Relaxed structures: Fe2W

The amount of Hf in Fe2W was varied, by putting it in place of one W atom in cells of 36 and 12 atoms. In each cell the atoms and the lattice relaxed.

Hf substituting for W in Fe2W (P63/mmc), 8.33% Hf, spin-polarized, relaxed in PBEsol (VASP) (doubtful):
{"group": "P31m", "cell": {"a": 8.022, "c": 7.673}, "sites": [["Fe", "3c", 0, 0.1634, 0.7491], ["Fe", "3c", 0, 0.3333, 0.5002], ["Fe", "3c", 0, 0.3381, 0.0003], ["Fe", "3c", 0, 0.5038, 0.2505], ["Fe", "6d", 0.1637, 0.8277, 0.2517], ["Fe", "6d", 0.171, 0.5033, 0.7493], ["Hf", "1a", 0, 0, 0.0653], ["W", "1a", 0, 0, 0.4387], ["W", "2b", "1/3", "2/3", 0.0682], ["W", "2b", "1/3", "2/3", 0.4315], ["W", "3c", 0, 0.6591, 0.9284], ["W", "3c", 0, 0.6659, 0.5682]]}

Hf substituting for W in Fe2W (P63/mmc), 25% Hf, spin-polarized, relaxed in PBEsol (VASP) (doubtful):
12
Lattice="4.6583 0 0 -2.3291 4.0342 0 0 0 7.7211" pbc="T T T"
W 2.329 1.345 0.625
Fe 0 1.369 1.943
Fe -1.144 3.35 1.943
Fe 1.144 3.35 1.943
W 2.329 1.345 3.353
Fe 0 0 3.857
W 0 2.689 4.319
Fe 1.2 0.693 5.76
Fe 3.459 0.693 5.76
Fe 2.329 2.649 5.76
Hf 0 2.689 7.22
Fe 0 0 7.705
